Relaxed structures: HfNbCN

In HfNbCN, one C atom in 7 was replaced by B, O or Cl. All runs used one cell of 28 atoms, in which the atoms and the lattice relaxed.

B substituting for C in HfNbCN (R3m), 1 in 7, relaxed in r2SCAN:
{"group": "R3", "cell": {"a": 8.446, "c": 15.761}, "sites": [["B", "3a", 0, 0, 0.2524], ["C", "9b", 0.0467, 0.2372, 0.9177], ["C", "9b", 0.1436, 0.7136, 0.2512], ["Hf", "3a", 0, 0, 0.5013], ["Hf", "9b", 0.0483, 0.2398, 0.1675], ["Hf", "9b", 0.1422, 0.7133, 0.5024], ["N", "3a", 0, 0, 0.7499], ["N", "9b", 0.0495, 0.2388, 0.4167], ["N", "9b", 0.1429, 0.7155, 0.7496], ["Nb", "3a", 0, 0, 0.9971], ["Nb", "9b", 0.047, 0.2386, 0.6634], ["Nb", "9b", 0.1432, 0.7152, 0.9977]]}

B substituting for C in HfNbCN (R3m), 1 in 7, relaxed in PBEsol:
{"group": "R3", "cell": {"a": 8.393, "c": 15.64}, "sites": [["B", "3a", 0, 0, 0.2529], ["C", "9b", 0.0469, 0.2375, 0.9181], ["C", "9b", 0.1435, 0.714, 0.2514], ["Hf", "3a", 0, 0, 0.5011], ["Hf", "9b", 0.0483, 0.2405, 0.1669], ["Hf", "9b", 0.1425, 0.7136, 0.502], ["N", "3a", 0, 0, 0.7494], ["N", "9b", 0.0495, 0.2387, 0.416], ["N", "9b", 0.1432, 0.7156, 0.7493], ["Nb", "3a", 0, 0, 0.9976], ["Nb", "9b", 0.0473, 0.2381, 0.6641], ["Nb", "9b", 0.1414, 0.7151, 0.9985]]}

O substituting for C in HfNbCN (R3m), 1 in 7, relaxed in r2SCAN:
{"group": "R3", "cell": {"a": 8.445, "c": 15.676}, "sites": [["C", "9b", 0.0514, 0.81, 0.4169], ["C", "9b", 0.1421, 0.4254, 0.7491], ["Hf", "3a", 0, 0, 0.4972], ["Hf", "9b", 0.049, 0.8115, 0.1641], ["Hf", "9b", 0.1355, 0.421, 0.5016], ["N", "3a", 0, 0, 0.2499], ["N", "9b", 0.049, 0.8128, 0.9146], ["N", "9b", 0.144, 0.4304, 0.2506], ["Nb", "3a", 0, 0, 0.0035], ["Nb", "9b", 0.0512, 0.7923, 0.6654], ["Nb", "9b", 0.1474, 0.4288, 0.0032], ["O", "3a", 0, 0, 0.7531]]}

O substituting for C in HfNbCN (R3m), 1 in 7, relaxed in PBEsol:
{"group": "R3", "cell": {"a": 8.389, "c": 15.553}, "sites": [["C", "9b", 0.0509, 0.8099, 0.4161], ["C", "9b", 0.1423, 0.4261, 0.7486], ["Hf", "3a", 0, 0, 0.4979], ["Hf", "9b", 0.0485, 0.8106, 0.1645], ["Hf", "9b", 0.1358, 0.4218, 0.5021], ["N", "3a", 0, 0, 0.2506], ["N", "9b", 0.049, 0.8119, 0.9159], ["N", "9b", 0.1443, 0.43, 0.2512], ["Nb", "3a", 0, 0, 0.0029], ["Nb", "9b", 0.051, 0.7952, 0.6646], ["Nb", "9b", 0.1452, 0.429, 0.0027], ["O", "3a", 0, 0, 0.7517]]}

Cl substituting for C in HfNbCN (R3m), 1 in 7, relaxed in r2SCAN:
{"group": "R3", "cell": {"a": 8.548, "c": 15.837}, "sites": [["C", "9b", 0.049, 0.2407, 0.9171], ["C", "9b", 0.1437, 0.7164, 0.2486], ["Cl", "3a", 0, 0, 0.2608], ["Hf", "3a", 0, 0, 0.501], ["Hf", "9b", 0.0498, 0.2592, 0.1592], ["Hf", "9b", 0.1431, 0.7116, 0.5026], ["N", "3a", 0, 0, 0.7498], ["N", "9b", 0.0511, 0.2376, 0.4149], ["N", "9b", 0.1554, 0.7247, 0.7549], ["Nb", "3a", 0, 0, 0.9976], ["Nb", "9b", 0.0503, 0.2354, 0.6624], ["Nb", "9b", 0.1083, 0.7209, 0.0038]]}

Cl substituting for C in HfNbCN (R3m), 1 in 7, relaxed in PBEsol:
{"group": "R3", "cell": {"a": 8.49, "c": 15.692}, "sites": [["C", "9b", 0.0485, 0.2401, 0.9179], ["C", "9b", 0.143, 0.7156, 0.2497], ["Cl", "3a", 0, 0, 0.2603], ["Hf", "3a", 0, 0, 0.5], ["Hf", "9b", 0.0496, 0.2575, 0.1591], ["Hf", "9b", 0.143, 0.7123, 0.5024], ["N", "3a", 0, 0, 0.7492], ["N", "9b", 0.052, 0.2371, 0.4137], ["N", "9b", 0.1545, 0.7251, 0.7532], ["Nb", "3a", 0, 0, 0.9978], ["Nb", "9b", 0.0467, 0.2344, 0.663], ["Nb", "9b", 0.1116, 0.7211, 0.0052]]}
